Relaxed structures: CrCoGe

In CrCoGe, one Ge atom in 12 was replaced by Ga or As. All runs used one cell of 36 atoms, in which the atoms and the lattice relaxed.

Ga substituting for Ge in CrCoGe (P63/mmc), 1 in 12, spin-polarized, relaxed in PBEsol:
{"group": "P-62m", "cell": {"a": 7.016, "c": 9.98}, "sites": [["Co", "2e", 0, 0, 0.2476], ["Co", "3f", 0, 0.3331, 0], ["Co", "3g", 0, 0.3361, 0.5], ["Co", "4h", "1/3", "2/3", 0.2498], ["Cr", "6i", 0, 0.666, 0.1251], ["Cr", "6i", 0, 0.6669, 0.3757], ["Ga", "1b", 0, 0, 0.5], ["Ge", "1a", 0, 0, 0], ["Ge", "2c", "1/3", "2/3", 0], ["Ge", "2d", "1/3", "2/3", 0.5], ["Ge", "6i", 0, 0.3326, 0.2514]]}

Ga substituting for Ge in CrCoGe (P63/mmc), 1 in 12, spin-polarized, relaxed in r2SCAN (doubtful):
{"group": "P-62m", "cell": {"a": 7.021, "c": 10.589}, "sites": [["Co", "2e", 0, 0, 0.2469], ["Co", "3f", 0, 0.3331, 0], ["Co", "3g", 0, 0.3371, 0.5], ["Co", "4h", "1/3", "2/3", 0.2496], ["Cr", "6i", 0, 0.6659, 0.125], ["Cr", "6i", 0, 0.6671, 0.3751], ["Ga", "1b", 0, 0, 0.5], ["Ge", "1a", 0, 0, 0], ["Ge", "2c", "1/3", "2/3", 0], ["Ge", "2d", "1/3", "2/3", 0.5], ["Ge", "6i", 0, 0.3326, 0.2521]]}

As substituting for Ge in CrCoGe (P63/mmc), 1 in 12, spin-polarized, relaxed in PBEsol:
{"group": "P-62m", "cell": {"a": 7.002, "c": 10.027}, "sites": [["As", "1b", 0, 0, 0.5], ["Co", "2e", 0, 0, 0.2536], ["Co", "3f", 0, 0.3337, 0], ["Co", "3g", 0, 0.3295, 0.5], ["Co", "4h", "1/3", "2/3", 0.2499], ["Cr", "6i", 0, 0.6645, 0.3743], ["Cr", "6i", 0, 0.6676, 0.1249], ["Ge", "1a", 0, 0, 0], ["Ge", "2c", "1/3", "2/3", 0], ["Ge", "2d", "1/3", "2/3", 0.5], ["Ge", "6i", 0, 0.3336, 0.2486]]}

As substituting for Ge in CrCoGe (P63/mmc), 1 in 12, spin-polarized, relaxed in r2SCAN (doubtful):
{"group": "P-62m", "cell": {"a": 7.013, "c": 10.635}, "sites": [["As", "1b", 0, 0, 0.5], ["Co", "2e", 0, 0, 0.2533], ["Co", "3f", 0, 0.3336, 0], ["Co", "3g", 0, 0.3286, 0.5], ["Co", "4h", "1/3", "2/3", 0.2496], ["Cr", "6i", 0, 0.6635, 0.3745], ["Cr", "6i", 0, 0.6675, 0.1248], ["Ge", "1a", 0, 0, 0], ["Ge", "2c", "1/3", "2/3", 0], ["Ge", "2d", "1/3", "2/3", 0.5], ["Ge", "6i", 0, 0.3335, 0.2479]]}
